Orthorhombic Y3BiO7 from first principles

The starting structure is a calculated one from the Alexandria database (agm005967458).

How was it computed?
We optimised the atoms and lattice with plane-wave r2SCAN in VASP, keeping the symmetry. We then ran the hybrid HSE06 (VASP) on the result. For comparison we relaxed it with PBEsol (VASP) and the machine-learned potential SevenNet-0.

Computing times, on virtual CPUs of a shared Intel Xeon server
Method | k-points | One run
r2SCAN (VASP) | 5×5×4 | 3.1 min on 12 CPUs
PBEsol (VASP) | 5×5×4 | 3.9 min on 6 CPUs
LAK (VASP) | 5×5×4 | 8 min on 8 CPUs
mBEEF (VASP) | 5×5×4 | 4.1 min on 8 CPUs
HSE06 (VASP) | 3×3×2 | 33 min on 16 CPUs
SevenNet-0 | n/a | under 1 s on 1 CPU
One run is the wall time to compute the 22-atom cell from scratch, at fixed geometry with those k-points, plus any analysis of its bands, orbitals and charges, which differs between methods. Semilocal runs correct the energies, forces and stresses of HSE06 (VASP) for a coarse k-mesh, and a single run's time leaves them out.

Spin-orbit coupling is left out of the properties listed below, though the crystal holds Bi. The HSE06 k-mesh is coarse, which can put its gap about 0.05 eV off.

Where are the atoms?
data_Y3BiO7
_symmetry_space_group_name_H-M 'Cmcm'
_symmetry_Int_Tables_number 63
_cell_length_a 7.524
_cell_length_b 10.647
_cell_length_c 7.611
_cell_angle_alpha 90
_cell_angle_beta 90
_cell_angle_gamma 90
loop_
_atom_site_label
_atom_site_fract_x
_atom_site_fract_y
_atom_site_fract_z
O1 0 0.1371 0.75
O2 0 0.5836 0.25
O3 0 0.1313 0.25
O4 0.2078 0.3735 0.03
Y1 0 0 0
Y2 0.266 0.2357 0.25
Bi1 0 0.5 0

Bi has 6 O at 2.08 to 2.10 Å.

What does the calculation predict?
Property | r2SCAN | HSE06 | PBEsol | SevenNet-0
Band gap (eV) | 1.84 | 2.80 | 1.32 | n/a
Formation energy (eV/atom) | −3.040 | n/a | −2.858 | −2.744
Volume per atom (Å³) | 13.86 | n/a | 13.66 | 14.33
Bulk modulus (GPa) | n/a | n/a | n/a | 142
Harmonic-mean electron mass (m_e) | 0.654 | n/a | 0.590 | n/a
Harmonic-mean hole mass (m_e) | 1.52 | n/a | 1.47 | n/a

In r2SCAN the gap is indirect; the valence edge is mainly O p; the conduction edge is mainly O p and Bi s.

What is known of its stability?
At 0 K, SevenNet-0 finds no imaginary vibration at the zone centre.